Relaxed structures: Ag3HfF7

The amount of Cl in Ag3HfF7 was varied, by putting it in place of one F atom (site 2 of 5) in cells of 44, 22 and 11 atoms. In each cell the atoms and the lattice relaxed.

Ag3HfF7 (Cm), relaxed in PBEsol:
{"group": "Cm", "cell": {"a": 7.552, "b": 7.799, "c": 6.245, "beta": 119.75}, "sites": [["Ag", "2a", 0.4988, 0.5, 0.9887], ["Ag", "4b", 0.0265, 0.2013, 0.6258], ["F", "2a", 0.1417, 0.5, 0.84], ["F", "2a", 0.335, 0, 0.1968], ["F", "2a", 0.386, 0.5, 0.2864], ["F", "4b", 0.1595, 0.3048, 0.3664], ["F", "4b", 0.3815, 0.188, 0.8812], ["Hf", "2a", 0.068, 0.5, 0.1196]]}

Ag3HfF7 (Cm), relaxed in r2SCAN:
{"group": "Cm", "cell": {"a": 7.722, "b": 7.587, "c": 6.26, "beta": 119.99}, "sites": [["Ag", "2a", 0.0129, 0, 0.0143], ["Ag", "4b", 0.0215, 0.2144, 0.6187], ["F", "2a", 0.1417, 0.5, 0.8437], ["F", "2a", 0.3533, 0, 0.2196], ["F", "2a", 0.3794, 0.5, 0.2924], ["F", "4b", 0.1563, 0.2883, 0.3489], ["F", "4b", 0.3769, 0.1878, 0.8765], ["Hf", "2a", 0.0677, 0.5, 0.1202]]}

Ag3HfF7 (Cm), relaxed in HSE06:
{"group": "Cm", "cell": {"a": 8.068, "b": 7.858, "c": 6.708, "beta": 124.72}, "sites": [["Ag", "2a", 0.0214, 0, 0.0898], ["Ag", "4b", 0.017, 0.2573, 0.5934], ["F", "2a", 0.1583, 0.5, 0.88], ["F", "2a", 0.3445, 0, 0.1776], ["F", "2a", 0.3783, 0.5, 0.333], ["F", "4b", 0.1456, 0.2913, 0.336], ["F", "4b", 0.3865, 0.1829, 0.8631], ["Hf", "2a", 0.0637, 0.5, 0.1131]]}

Cl substituting for F (site 2 of 5) in Ag3HfF7 (Cm), 3.57% Cl, relaxed in PBEsol:
44
Lattice="0 7.9483 0 -6.9052 -3.9742 5.4578 8.1307 -3.9742 5.5044" pbc="T T T"
Ag 0.038 0 0.036
Hf 0.178 3.974 0.645
F -1.893 0 1.568
F 2.025 3.974 1.646
F 0.026 2.431 1.951
F 0.026 5.518 1.951
Ag 2.006 -2.409 3.437
Ag -1.775 -1.631 3.44
Ag -1.775 1.631 3.44
Ag 2.006 2.409 3.437
Cl 6.121 3.974 4.243
F 2.284 0 4.56
F -1.587 3.974 4.642
F 0.171 -1.453 4.685
F -5.23 0 4.668
F 0.171 1.453 4.685
F -3.685 -2.51 4.889
F -3.685 2.51 4.889
F 3.727 -2.531 5.047
F 3.727 2.531 5.047
Ag 4.431 0 5.341
Ag -3.105 0 5.371
Ag 0.635 3.974 5.413
Hf 0.819 0 6.033
Hf -3.029 -3.974 6.153
Hf 4.308 -3.974 6.357
F -1.201 0 6.377
F 6.276 0 6.48
F -5.038 -3.974 6.596
F 2.365 -3.974 6.83
F 2.659 0 7.017
F -1.138 -3.974 7.055
F 0.7 -1.574 7.284
F 0.7 1.574 7.284
F -3.108 -5.469 7.539
F -3.108 -2.479 7.539
F 4.325 -5.494 7.698
F 4.325 -2.455 7.698
Ag -1.097 -5.541 8.845
Ag -1.097 -2.408 8.845
Ag 2.528 -6.455 8.954
Ag 2.528 -1.493 8.954
F 0.79 -5.379 10.243
F 0.79 -2.57 10.243

Cl substituting for F (site 2 of 5) in Ag3HfF7 (Cm), 3.57% Cl, relaxed in r2SCAN:
44
Lattice="0 7.8208 0 -6.9749 -3.9104 5.356 8.3278 -3.9104 5.5472" pbc="T T T"
Ag 0.123 0 0.18
Hf 0.173 3.91 0.68
F -1.955 0 1.611
F 1.995 3.91 1.71
F 0.102 2.238 1.826
F 0.102 5.583 1.826
Ag -1.792 -1.718 3.34
Ag -1.792 1.718 3.34
Ag 2.072 -2.205 3.386
Ag 2.072 2.205 3.386
Cl 6.396 3.91 4.322
F -1.562 3.91 4.544
F 0.186 -1.403 4.631
F -5.299 0 4.6
F 2.373 0 4.649
F 0.186 1.403 4.631
F -3.723 -2.483 4.773
F -3.723 2.483 4.773
F 3.89 -2.504 4.955
F 3.89 2.504 4.955
Ag -3.121 0 5.401
Ag 0.748 3.91 5.449
Ag 4.555 0 5.647
Hf 0.826 0 6.038
Hf -3.001 -3.91 6.053
Hf 4.493 -3.91 6.308
F -1.17 0 6.424
F -4.965 -3.91 6.649
F 6.513 0 6.76
F 2.574 -3.91 6.859
F -1.119 -3.91 6.959
F 2.625 0 7.124
F 0.743 -1.666 7.175
F 0.743 1.666 7.175
F -3.023 -2.341 7.355
F -3.023 2.341 7.355
F 4.503 -2.286 7.529
F 4.503 2.286 7.529
Ag -1.083 -5.424 8.794
Ag -1.083 -2.396 8.794
Ag 2.611 -6.19 8.901
Ag 2.611 -1.631 8.901
F 0.83 -5.235 10.18
F 0.83 -2.586 10.18

Cl substituting for F (site 2 of 5) in Ag3HfF7 (Cm), 7.14% Cl, relaxed in PBEsol:
22
Lattice="-0.3146 -4.0069 5.7109 -0.3146 4.0069 5.7109 -7.5002 0 1.3296" pbc="T T T"
Ag -0.672 0 0.164
F -2.251 0 2.236
Hf -4.265 0 2.355
F -6.256 0 2.548
F -4.117 -1.4 3.753
F -4.117 1.4 3.753
F -0.319 -1.707 4.697
F -0.319 1.707 4.697
F -2.06 0 5.697
F -5.995 0 5.783
F -4.744 -2.537 6.704
F -4.744 2.537 6.704
Ag -3.901 0 6.931
Hf -7.537 0 7.115
F -0.456 -1.391 7.316
F -0.456 1.391 7.316
F -5.846 0 8.301
Ag -2.204 -1.416 8.728
Ag -2.204 1.416 8.728
Ag -6.259 -1.428 10.391
Cl -3.365 0 10.357
Ag -6.259 1.428 10.391

Cl substituting for F (site 2 of 5) in Ag3HfF7 (Cm), 7.14% Cl, relaxed in r2SCAN:
22
Lattice="-0.3621 -3.943 5.5837 -0.3621 3.943 5.5837 -7.7858 0 1.3465" pbc="T T T"
Ag -0.683 0 0.326
F -2.401 0 2.259
Hf -4.433 0 2.39
F -6.415 0 2.564
F -4.269 -1.347 3.836
F -4.269 1.347 3.836
Ag -6.203 -2.487 4.59
F -0.335 -1.743 4.566
F -0.335 1.743 4.566
Ag -6.203 2.487 4.59
F -2.106 0 5.494
F -6.342 0 5.595
F -4.927 -2.439 6.648
Ag -4.125 0 6.55
F -4.927 2.439 6.648
Hf -7.872 0 6.963
F -0.537 -1.381 7.143
F -0.537 1.381 7.143
F -6.175 0 8.125
Ag -2.389 -1.45 8.473
Ag -2.389 1.45 8.473
Cl -3.487 0 10.162

Cl substituting for F (site 2 of 5) in Ag3HfF7 (Cm), 14.3% Cl, relaxed in PBEsol:
11
Lattice="-4.3326 -4.0592 1.2547 -4.3326 4.0592 1.2547 5.3515 0 -7.6426" pbc="T T T"
F -1.469 0 -5.208
Hf 0.53 0 -5.071
F 2.483 0 -4.516
F 0.34 -1.437 -3.666
F 0.34 1.437 -3.666
Ag -1.428 -1.925 -2.206
Ag -1.428 1.925 -2.206
Cl -2.539 0 -1.094
Ag -0.259 0 -0.475
F -4.602 -1.405 1.195
F -4.602 1.405 1.195

Cl substituting for F (site 2 of 5) in Ag3HfF7 (Cm), 14.3% Cl, relaxed in HSE06:
11
Lattice="-4.4235 -4.2363 1.1728 -4.4235 4.2363 1.1728 5.3403 0 -7.5698" pbc="T T T"
Hf 0.408 0 -5.092
F -1.604 0 -5.032
F 2.395 0 -4.716
F 0.35 -1.437 -3.676
F 0.35 1.437 -3.676
Ag -1.49 -2.145 -2.278
Ag -1.49 2.145 -2.278
Cl -2.434 0 -1.245
Ag -0.244 0 -0.257
F -4.867 -1.406 1.078
F -4.867 1.406 1.078
